Relaxed structures: Ba2Au2Sn

Films of Ba2Au2Sn with (010) faces were cut to different thicknesses. Each has the bulk's composition, and bare surfaces. Indices refer to the conventional cell of the ordered crystal (Immm). The in-plane lattice was held at the bulk's, and all atoms relaxed.

The (010) surface of Ba2Au2Sn (Immm), 6.4 Å film, relaxed in r2SCAN:
10
Lattice="9.6029 0 0 0 4.8425 0 0 0 19.0508" pbc="T T F"
Au 0 0 6.495
Ba 2.181 2.421 7.64
Ba 7.422 2.421 7.64
Sn 4.801 0 8.51
Au 0 0 9.291
Au 4.801 2.421 9.76
Sn 0 2.421 10.541
Ba 2.62 0 11.411
Ba 6.983 0 11.411
Au 4.801 2.421 12.556

The (010) surface of Ba2Au2Sn (Immm), 6.4 Å film, relaxed in PBEsol:
10
Lattice="9.5158 0 0 0 4.7636 0 0 0 19.0508" pbc="T T F"
Au 0 0 6.536
Ba 2.136 2.382 7.668
Ba 7.38 2.382 7.668
Sn 4.758 0 8.481
Au 0 0 9.289
Au 4.758 2.382 9.761
Sn 0 2.382 10.57
Ba 2.622 0 11.383
Ba 6.893 0 11.383
Au 4.758 2.382 12.515

The (010) surface of Ba2Au2Sn (Immm), 12.8 Å film, relaxed in r2SCAN:
20
Lattice="9.6029 0 0 0 4.8425 0 0 0 25.4655" pbc="T T F"
Au 0 0 6.478
Ba 2.144 2.421 7.526
Ba 7.459 2.421 7.526
Sn 4.801 0 8.155
Au 0 0 9.287
Au 4.801 2.421 9.581
Sn 0 2.421 10.742
Ba 2.806 0 11.147
Ba 6.797 0 11.147
Au 4.801 2.421 12.475
Au 0 0 12.991
Ba 1.995 2.421 14.319
Ba 7.608 2.421 14.319
Sn 4.801 0 14.724
Au 0 0 15.885
Au 4.801 2.421 16.179
Sn 0 2.421 17.31
Ba 2.658 0 17.94
Ba 6.945 0 17.94
Au 4.801 2.421 18.988

The (010) surface of Ba2Au2Sn (Immm), 12.8 Å film, relaxed in PBEsol:
20
Lattice="9.5158 0 0 0 4.7636 0 0 0 25.4655" pbc="T T F"
Au 0 0 6.62
Ba 2.086 2.382 7.667
Ba 7.429 2.382 7.667
Sn 4.758 0 8.228
Au 0 0 9.389
Au 4.758 2.382 9.682
Sn 0 2.382 10.926
Ba 2.802 0 11.197
Ba 6.714 0 11.197
Au 4.758 2.382 12.551
Au 0 0 12.915
Ba 1.956 2.382 14.269
Ba 7.56 2.382 14.269
Sn 4.758 0 14.539
Au 0 0 15.783
Au 4.758 2.382 16.077
Sn 0 2.382 17.237
Ba 2.671 0 17.799
Ba 6.844 0 17.799
Au 4.758 2.382 18.846
